Relaxed structures: Sc2MnC2

Films of Sc2MnC2 were cut with (001) or (010) faces. Each has the bulk's composition, and bare surfaces. Indices refer to the conventional cell of the ordered crystal (C2/m). The in-plane lattice was held at the bulk's, and all atoms relaxed.

The (001) surface of Sc2MnC2 (C2/m), 10.8 Å film, relaxed in r2SCAN (VASP):
20
Lattice="4.6822 0 0 -2.3411 5.1648 0 0 0 22.6254" pbc="T T F"
C 2.341 3.667 6.583
Sc 0 3.739 6.699
C 2.341 0.621 7.408
Sc 0 0.477 7.483
Mn 2.341 2.429 7.8
Mn 2.341 0.526 9.311
C 2.341 2.303 9.741
Sc 0 2.505 9.818
Sc 2.341 4.489 10.704
C 0 4.568 10.691
C 0 1.453 11.935
Sc 2.341 1.532 11.921
Sc 0 3.516 12.807
C 2.341 3.718 12.885
Mn 0 0.331 13.315
Mn 2.341 3.593 14.825
Sc 2.341 0.379 15.142
C 0 0.235 15.218
Sc 0 2.282 15.926
C 2.341 2.354 16.043

The (001) surface of Sc2MnC2 (C2/m), 10.8 Å film, relaxed in PBEsol (VASP):
20
Lattice="4.6378 0 0 -2.3189 5.1024 0 0 0 22.6254" pbc="T T F"
C 2.319 3.653 6.616
Sc 0 3.696 6.761
C 2.319 0.631 7.4
Sc 0 0.49 7.508
Mn 2.319 2.422 7.842
Mn 2.319 0.516 9.316
C 2.319 2.279 9.772
Sc 0 2.473 9.838
Sc 2.319 4.44 10.703
C 0 4.514 10.712
C 0 1.435 11.913
Sc 2.319 1.508 11.922
Sc 0 3.476 12.788
C 2.319 3.669 12.853
Mn 0 0.33 13.31
Mn 2.319 3.526 14.784
Sc 2.319 0.356 15.118
C 0 0.215 15.226
Sc 0 2.253 15.864
C 2.319 2.295 16.009

The (010) surface of Sc2MnC2 (C2/m), 9.3 Å film, relaxed in r2SCAN (VASP):
40
Lattice="9.1085 0.0182 0 -0.8407 6.1741 0 0 0 19.9569" pbc="T T F"
C 2.519 2.605 6.42
C 5.748 3.587 6.42
Sc 1.542 0.397 6.529
Sc 4.642 1.651 6.549
C 8.751 1.708 6.469
C -0.483 4.485 6.469
Sc 3.626 4.542 6.549
Sc 6.725 5.795 6.529
Mn 0.802 3.09 6.596
Mn 7.466 3.102 6.596
Mn 5.757 0.038 8.769
C 1.606 0.441 8.788
C 4.488 1.449 8.797
Sc 8.618 1.532 8.804
Sc 2.551 2.687 8.824
Sc 5.716 3.505 8.824
Sc -0.35 4.661 8.804
C 3.78 4.743 8.797
C 6.662 5.752 8.788
Mn 2.511 6.154 8.769
Sc 1.582 0.409 11.132
Sc 6.685 5.784 11.132
Sc 4.625 1.583 11.153
C 8.755 1.665 11.16
C 2.528 2.656 11.169
Mn 0.782 3.116 11.188
Mn 7.486 3.076 11.188
C 5.74 3.537 11.169
C -0.487 4.527 11.16
Sc 3.643 4.61 11.153
Mn 3.332 0.006 13.361
Mn 5.777 0.012 13.361
Sc 8.601 1.464 13.408
Sc 2.592 2.699 13.428
Sc 5.676 3.493 13.428
Sc -0.333 4.729 13.408
C 1.615 0.491 13.536
C 4.491 1.407 13.488
C 3.776 4.786 13.488
C 6.653 5.701 13.536

The (010) surface of Sc2MnC2 (C2/m), 9.3 Å film, relaxed in PBEsol (VASP):
40
Lattice="9.0227 0.0002 0 -0.8449 6.1041 0 0 0 19.9569" pbc="T T F"
C 8.678 1.659 6.505
C 2.506 2.546 6.451
C 5.672 3.559 6.451
C -0.5 4.445 6.505
Sc 1.527 0.385 6.567
Sc 4.602 1.626 6.579
Mn 7.383 3.039 6.641
Mn 0.795 3.065 6.641
Sc 3.576 4.478 6.579
Sc 6.651 5.719 6.567
Mn 5.712 0.038 8.74
Mn 2.465 6.066 8.74
C 1.571 0.448 8.808
C 4.431 1.432 8.803
Sc 8.537 1.498 8.819
Sc 2.525 2.655 8.835
Sc 5.653 3.45 8.835
Sc -0.359 4.607 8.819
C 3.747 4.672 8.803
C 6.607 5.657 8.808
Sc 1.564 0.397 11.122
Sc 4.574 1.555 11.138
C 2.518 2.604 11.149
C 5.66 3.5 11.149
Sc 3.604 4.55 11.138
Sc 6.614 5.707 11.122
C 8.681 1.62 11.154
Mn 7.399 3.014 11.217
Mn 0.779 3.09 11.217
C -0.503 4.484 11.154
Mn 5.729 0.013 13.316
Mn 2.449 6.091 13.316
Sc 8.509 1.426 13.378
Sc 2.562 2.667 13.39
Sc 5.615 3.437 13.39
Sc -0.332 4.678 13.378
C 1.583 0.507 13.506
C 4.434 1.393 13.452
C 3.744 4.711 13.452
C 6.595 5.598 13.506
